Crystal record: Au2Ti (Cmcm)

Au2Ti was derived from Au2Cu (I4/mmm) by rearranging the Cu and Au atoms into a pattern of space group Cmcm, then replacing Cu by Ti.

How was it computed?
The geometry is from PBEsol (VASP, 500 eV cutoff) under symmetry constraints. Single-point runs followed with r2SCAN (VASP) and mBEEF (VASP).

Computing times, on virtual CPUs of a shared Intel Xeon server
Method | k-points | One run
PBEsol (VASP) | 9×10×10 | not given
r2SCAN (VASP) | 9×10×10 | not given
mBEEF (VASP) | 9×10×10 | not given
PBEsol+DMFT (w2dynamics) | 10×8×10 | 8.8 min on 8 CPUs
One run is the wall time to compute the 6-atom cell from scratch, at fixed geometry with those k-points, plus any analysis of its bands, orbitals and charges, which differs between methods. DMFT's k-points and times are for primitive cells, which can have fewer atoms, and one run covers its bands and all the iterations of its loop.

mBEEF is a meta-GGA that was fitted to molecules, solids and adsorption together. The density of states is a broadened average over interpolated bands, and can be 20% or more from the value at the Fermi level itself. Bulk Au2Ti (Au2Ti) was computed with parallel spins. At its relaxed geometry under PBEsol, one antiparallel start ends about 25 meV per magnetic atom higher, and no other order was tried.

Where are the atoms?
data_Au2Ti
_symmetry_space_group_name_H-M 'Cmcm'
_symmetry_Int_Tables_number 63
_cell_length_a 3.939
_cell_length_b 12.136
_cell_length_c 4.143
_cell_angle_alpha 90
_cell_angle_beta 90
_cell_angle_gamma 90
loop_
_atom_site_label
_atom_site_fract_x
_atom_site_fract_y
_atom_site_fract_z
Au1 0 0.247 0.75
Ti1 0 0.0881 0.25
Au2 0 0.4249 0.25

What does the calculation predict?
Method | Formation energy (eV/atom) | Spin moment per atom (μB) | Volume per atom (Å³) | Density of states within 0.4 eV of E_F (states/eV per atom)
PBEsol | −0.366 | 0.23 | 16.50 | 0.88
r2SCAN | n/a | 0.33 | n/a | 0.65
mBEEF | n/a | 0.37 | n/a | 0.64

It has no band gap in PBEsol, and the states at the Fermi level are mainly Ti d and Au d. The force field EAM disagrees on the volume per atom, giving 17.66 Å³. The machine-learned potential SevenNet-l3i5 has no result, as it relaxes the crystal to another structure. Dynamical mean-field theory (PBEsol+DMFT in w2dynamics; U = 3.7 eV and J = 0.57 eV on Ti d) describes the paramagnet at 600 K. Such results depend on U and J. The paramagnet is a Fermi liquid. It has a mass enhancement of 1.4 and no large unscreened d moment.